Relaxed structures: TaMo4S10

Sheets with different numbers of layers were taken from layered TaMo4S10, stacked as in the bulk. Each sheet stands free in vacuum, and its atoms and in-plane lattice relaxed.

TaMo4S10 (Cm), relaxed in rVV10:
{"group": "Cm", "cell": {"a": 12.317, "b": 3.259, "c": 14.503, "beta": 105.97}, "sites": [["Mo", "2a", 0.0973, 0.5, 0.1964], ["Mo", "2a", 0.3019, 0.5, 0.6036], ["Mo", "2a", 0.4008, 0, 0.8018], ["Mo", "2a", 0.4993, 0.5, 0.9996], ["S", "2a", 0.0434, 0.5, 0.3475], ["S", "2a", 0.0865, 0.5, 0.9168], ["S", "2a", 0.1489, 0, 0.5535], ["S", "2a", 0.1847, 0, 0.1143], ["S", "2a", 0.2486, 0.5, 0.7529], ["S", "2a", 0.2855, 0.5, 0.3124], ["S", "2a", 0.3468, 0, 0.9509], ["S", "2a", 0.3873, 0, 0.5187], ["S", "2a", 0.4452, 0.5, 0.1484], ["S", "2a", 0.4874, 0.5, 0.7188], ["Ta", "2a", 0.1985, 0, 0.3983]]}

A sheet of TaMo4S10 (Cm), 1 layer, relaxed in r2SCAN+D3(BJ):
15
Lattice="14.0065 -0.0007 0 -0.3688 3.1936 0 0 0 16.1613" pbc="T T F"
S 3.64 0.42 6.543
S 9.27 1.07 6.526
S 0.73 1.702 6.534
S 6.219 2.336 6.55
S 11.833 2.984 6.538
Mo 0.011 0.001 8.083
Mo 5.469 0.632 8.083
Mo 11.117 1.284 8.083
Mo 2.55 1.913 8.083
Ta 8.141 2.558 8.083
S 3.64 0.42 9.623
S 9.27 1.07 9.641
S 0.73 1.702 9.632
S 6.219 2.336 9.617
S 11.833 2.984 9.629

A sheet of TaMo4S10 (Cm), 1 layer, relaxed in rVV10:
15
Lattice="14.1823 -0.0008 0 -0.3734 3.2338 0 0 0 16.1613" pbc="T T F"
S 3.688 0.426 6.521
S 9.385 1.084 6.504
S 0.739 1.724 6.512
S 6.298 2.366 6.526
S 11.98 3.022 6.516
Mo 0.011 0.001 8.083
Mo 5.54 0.64 8.083
Mo 11.256 1.3 8.083
Mo 2.583 1.937 8.083
Ta 8.24 2.59 8.083
S 3.688 0.426 9.645
S 6.298 2.366 9.64
S 9.385 1.084 9.663
S 0.739 1.724 9.654
S 11.98 3.022 9.651

A sheet of TaMo4S10 (Cm), 2 layers, relaxed in r2SCAN+D3(BJ):
30
Lattice="14.0043 -0.0012 0 -0.3688 3.194 0 0 0 22.2462" pbc="T T F"
S 9.271 1.07 6.533
S 3.646 0.421 6.574
S 0.736 1.703 6.563
S 6.216 2.336 6.568
S 11.834 2.985 6.556
Mo 0.012 0.001 8.109
Mo 5.478 0.632 8.112
Mo 11.114 1.283 8.099
Mo 2.555 1.913 8.115
Ta 8.137 2.558 8.093
S 3.651 0.422 9.648
S 9.267 1.07 9.647
S 6.232 2.338 9.636
S 11.822 2.983 9.638
S 0.73 1.703 9.65
S 5.481 0.633 12.621
S 11.076 1.279 12.607
S 2.536 1.911 12.61
S 8.145 2.559 12.601
S 13.62 3.191 12.601
Mo 1.807 0.209 14.139
Mo 12.9 1.49 14.14
Mo 4.36 2.122 14.145
Mo 9.997 2.773 14.146
Ta 7.392 0.854 14.156
S 5.471 0.632 15.687
S 11.084 1.28 15.69
S 2.527 1.91 15.683
S 8.156 2.56 15.717
S 13.62 3.191 15.688

A sheet of TaMo4S10 (Cm), 2 layers, relaxed in rVV10:
30
Lattice="14.1901 -0.0011 0 -0.3737 3.2362 0 0 0 22.2462" pbc="T T F"
S 3.694 0.427 6.53
S 9.39 1.084 6.488
S 0.744 1.726 6.519
S 6.297 2.367 6.523
S 11.988 3.024 6.511
Mo 0.009 0.001 8.086
Mo 5.55 0.641 8.09
Mo 11.259 1.3 8.076
Mo 2.588 1.939 8.093
Ta 8.242 2.591 8.07
S 3.699 0.427 9.649
S 9.386 1.084 9.648
S 6.315 2.369 9.639
S 11.976 3.023 9.639
S 0.737 1.725 9.651
S 5.557 0.642 12.619
S 11.224 1.296 12.606
S 2.573 1.937 12.609
S 8.253 2.593 12.6
S 13.802 3.233 12.601
Mo 1.834 0.212 14.161
Ta 7.49 0.865 14.179
Mo 13.072 1.509 14.162
Mo 4.422 2.15 14.167
Mo 10.13 2.809 14.168
S 5.547 0.641 15.733
S 11.232 1.297 15.734
S 2.565 1.936 15.727
S 13.803 3.234 15.732
S 8.264 2.594 15.762
